Relaxed structures: Ta4Mo

In Ta4Mo, every Ta atom was replaced by Ti, Nb or Hf. Each began in the structure of Ta4Mo, and the atoms and the lattice relaxed within its symmetry.

Ta4Mo (R-3m), relaxed in PBEsol (our DFT code):
{"group": "R-3m", "cell": {"a": 4.584, "c": 14.097}, "sites": [["Mo", "3a", 0, 0, 0], ["Ta", "6c", 0, 0, 0.1948], ["Ta", "6c", 0, 0, 0.3971]]}

Ta4Mo (R-3m), relaxed in SG4 (VASP):
{"group": "R-3m", "cell": {"a": 4.591, "c": 14.122}, "sites": [["Mo", "3a", 0, 0, 0], ["Ta", "6c", 0, 0, 0.1947], ["Ta", "6c", 0, 0, 0.3971]]}

Ta4Mo (R-3m), relaxed in HSE06 (our DFT code):
{"group": "R-3m", "cell": {"a": 4.612, "c": 14.219}, "sites": [["Mo", "3a", 0, 0, 0], ["Ta", "6c", 0, 0, 0.1925], ["Ta", "6c", 0, 0, 0.3959]]}

Ta4Mo (R-3m), relaxed in WC (SIESTA):
{"group": "R-3m", "cell": {"a": 4.592, "c": 14.114}, "sites": [["Mo", "3a", 0, 0, 0], ["Ta", "6c", 0, 0, 0.195], ["Ta", "6c", 0, 0, 0.3973]]}

Ti4Mo (R-3m), relaxed in r2SCAN (our DFT code):
{"group": "R-3m", "cell": {"a": 4.577, "c": 13.782}, "sites": [["Mo", "3a", 0, 0, 0], ["Ti", "6c", 0, 0, 0.1796], ["Ti", "6c", 0, 0, 0.3975]]}

Ti4Mo (R-3m), relaxed in PBEsol (our DFT code):
{"group": "R-3m", "cell": {"a": 4.522, "c": 13.686}, "sites": [["Mo", "3a", 0, 0, 0], ["Ti", "6c", 0, 0, 0.1811], ["Ti", "6c", 0, 0, 0.3978]]}

Ti4Mo (R-3m), relaxed in HSE06 (our DFT code):
{"group": "R-3m", "cell": {"a": 4.586, "c": 13.656}, "sites": [["Mo", "3a", 0, 0, 0], ["Ti", "6c", 0, 0, 0.1779], ["Ti", "6c", 0, 0, 0.3976]]}

Nb4Mo (R-3m), relaxed in PBEsol (our DFT code):
{"group": "R-3m", "cell": {"a": 4.553, "c": 14.192}, "sites": [["Mo", "3a", 0, 0, 0], ["Nb", "6c", 0, 0, 0.1964], ["Nb", "6c", 0, 0, 0.3971]]}

Nb4Mo (R-3m), relaxed in HSE06 (our DFT code):
{"group": "R-3m", "cell": {"a": 4.564, "c": 14.35}, "sites": [["Mo", "3a", 0, 0, 0], ["Nb", "6c", 0, 0, 0.1944], ["Nb", "6c", 0, 0, 0.3959]]}

Hf4Mo (R-3m), relaxed in PBEsol (our DFT code):
{"group": "R-3m", "cell": {"a": 4.847, "c": 14.722}, "sites": [["Hf", "6c", 0, 0, 0.1783], ["Hf", "6c", 0, 0, 0.3957], ["Mo", "3a", 0, 0, 0]]}

Hf4Mo (R-3m), relaxed in SG4 (VASP):
{"group": "R-3m", "cell": {"a": 4.856, "c": 14.721}, "sites": [["Hf", "6c", 0, 0, 0.1782], ["Hf", "6c", 0, 0, 0.3956], ["Mo", "3a", 0, 0, 0]]}

Hf4Mo (R-3m), relaxed in HSE06 (our DFT code):
{"group": "R-3m", "cell": {"a": 4.938, "c": 14.796}, "sites": [["Hf", "6c", 0, 0, 0.1753], ["Hf", "6c", 0, 0, 0.3948], ["Mo", "3a", 0, 0, 0]]}

Hf4Mo (R-3m), relaxed in WC (SIESTA):
{"group": "R-3m", "cell": {"a": 4.847, "c": 14.734}, "sites": [["Hf", "6c", 0, 0, 0.1789], ["Hf", "6c", 0, 0, 0.3955], ["Mo", "3a", 0, 0, 0]]}

Hf4Mo (R-3m), held on the lattice of Ta4Mo, relaxed in r2SCAN (our DFT code):
{"group": "R-3m", "cell": {"a": 4.614, "c": 14.221}, "sites": [["Hf", "6c", 0, 0, 0.1812], ["Hf", "6c", 0, 0, 0.3955], ["Mo", "3a", 0, 0, 0]]}

Hf4Mo (R-3m), held on the lattice of Ta4Mo, relaxed in PBEsol (our DFT code):
{"group": "R-3m", "cell": {"a": 4.584, "c": 14.097}, "sites": [["Hf", "6c", 0, 0, 0.1833], ["Hf", "6c", 0, 0, 0.3955], ["Mo", "3a", 0, 0, 0]]}

Hf4Mo (R-3m), held on the lattice of Ta4Mo, relaxed in HSE06 (our DFT code):
{"group": "R-3m", "cell": {"a": 4.613, "c": 14.211}, "sites": [["Hf", "6c", 0, 0, 0.1791], ["Hf", "6c", 0, 0, 0.3951], ["Mo", "3a", 0, 0, 0]]}
